Crystal record: KLiS2 (P63/mmc)

The starting structure is that of LiO (P6_3/mmc), with half of the Li replaced by K and O replaced by S in one ordered arrangement.

PBEsol: plane-wave DFT (VASP), gave the structure
G0W0@PBEsol: many-body GW (VASP), at the PBEsol geometry
MACE-MPA-0+D3(BJ): machine-learned potential, relaxed for itself

Computing times, on virtual CPUs of a shared server
Method | k-points | One run
PBEsol (VASP) | 6×6×3 | not given
mBJ (VASP) | 6×6×3 | not given
HSE06@PBE (GPAW) | 3×3×2 | 87 s on 2 CPUs
G0W0@PBEsol (VASP) | 3×3×1 | not given
MACE-MPA-0+D3(BJ) | n/a | under 1 s on 1 CPU
One run is the wall time to compute the 8-atom cell from scratch, at fixed geometry with those k-points, plus any analysis of its bands, orbitals and charges, which differs between methods.

A machine-learned potential finds that this structure, once disturbed, distorts and gains at least 154 meV per atom. The G0W0@PBEsol k-mesh misses a band edge, which was reached by a step of 0.08 eV along the PBEsol bands. The formation energy's elemental references include the S8 molecule. In PBEsol, the conduction edge lies off the points of symmetry and was only roughly located, which at times puts the electron mass 10% or more off. In PBEsol, the valence edge lies off the points of symmetry and was only roughly located, which at times puts the hole mass 10% or more off.

data_KLiS2
_symmetry_space_group_name_H-M 'P63/mmc'
_symmetry_Int_Tables_number 194
_cell_length_a 4.744
_cell_length_b 4.744
_cell_length_c 9.265
_cell_angle_alpha 90
_cell_angle_beta 90
_cell_angle_gamma 120
loop_
_atom_site_label
_atom_site_fract_x
_atom_site_fract_y
_atom_site_fract_z
Li1 0 0 0
S1 0.6667 0.3333 0.1333
K1 0.3333 0.6667 0.25

Property | Method and value
Band gap (eV) | PBEsol gives 1.61, G0W0@PBEsol gives 3.17
Formation energy (eV/atom) | PBEsol gives −0.792, MACE-MPA-0+D3(BJ) gives −0.885
Volume per atom (Å³) | PBEsol gives 22.58, MACE-MPA-0+D3(BJ) gives 22.06
Harmonic-mean electron mass (m_e) | PBEsol gives 0.749
Harmonic-mean hole mass (m_e) | PBEsol gives 0.98

In PBEsol the gap is indirect; the valence edge is mainly S p; the conduction edge is mainly S p and S s.

At 0 K, PBEsol finds it unstable, with imaginary vibration at the zone centre (down to 78i cm⁻¹).